RhNiAl2 (Cmmm)

The starting structure is that of NiAl (Cmmm), with 1/2 of the Ni replaced by Rh in one ordered arrangement.

Structure relaxed by PBEsol in our DFT code. Relaxed separately: the hybrid HSE06 (our DFT code).

Computing times, on virtual CPUs of a shared AMD EPYC server
Method | k-points | One run
PBEsol (our DFT code) | 10×10×14 | 32 s on 1 CPU
r2SCAN (our DFT code) | 10×10×14 | 19 s on 1 CPU
HSE03 (our DFT code) | 8×8×11 | 51 s on 2 CPUs
HSE06 (our DFT code) | 8×8×11 | 50 s on 2 CPUs
One run is the wall time to compute the 4-atom cell from scratch, at fixed geometry with those k-points, plus any analysis of its bands, orbitals and charges, which differs between methods.

The relaxed crystal lies within 0.1 Å of the higher symmetry P4/mmm. In a test of crystals so near a higher symmetry, about one in twenty had stopped over 1 meV per atom short of its minimum. PBEsol: This metal's shear constants change too much with the k-mesh or smearing to give. The properties listed below are for a state with no moment on Ni. The plasma energy is the unscreened one, from the bands' slopes on the Fermi surface, which was sampled on a fine grid of its own, and not on the k-mesh. It is not the plasmon's energy, which is shifted by transitions between bands. Among metals that have been measured, Drude fits to optical data mostly come within 10% of such values for simple and noble metals. They are up to about 40% lower for transition metals and their compounds, and lower still for strongly correlated ones. The mean over directions is a root mean square. The product ρλ of resistivity and mean free path follows from the Fermi surface alone, which was sampled on a fine grid of its own, and not on the k-mesh. It assumes one mean free path λ for all electrons, and gives neither ρ nor λ by itself. The smaller it is, the less resistivity a thin film's or wire's surfaces add. As a guide to real films it is rough: among metals that have been measured, fits to resistivity against thickness match it for some, and are larger for most, at times tenfold. The mean over directions is a harmonic one. HSE06 tends to make a metal's bands too wide and its moments too large, so a GGA is often nearer to measurement.

Property | PBEsol | HSE06
Formation energy (eV/atom) | −0.837 | −0.995
Volume per atom (Å³) | 12.57 | 12.56
Drude plasma energy (mean over directions), in eV | 5.95 | n/a
Resistivity times mean free path, ρλ (mean over directions), in 10⁻¹⁶ Ω m² | 8.56 | n/a

It has no band gap in PBEsol, and the states at the Fermi level are mainly Rh d and Ni d. It has none in HSE03 or HSE06 either.

At 0 K, PBEsol finds an imaginary vibration in a supercell of 180 atoms, which may only come from too few k-points, though PBEsol in the program VASP finds no imaginary vibration at the zone centre.

The crystal is orthorhombic, Cmmm (No. 65), with a = 5.877 Å, b = 5.903 Å, c = 2.898 Å. Its sites are Al 4e (1/4, 1/4, 0); Ni 2d (0, 0, 1/2); Rh 2c (0, 1/2, 1/2).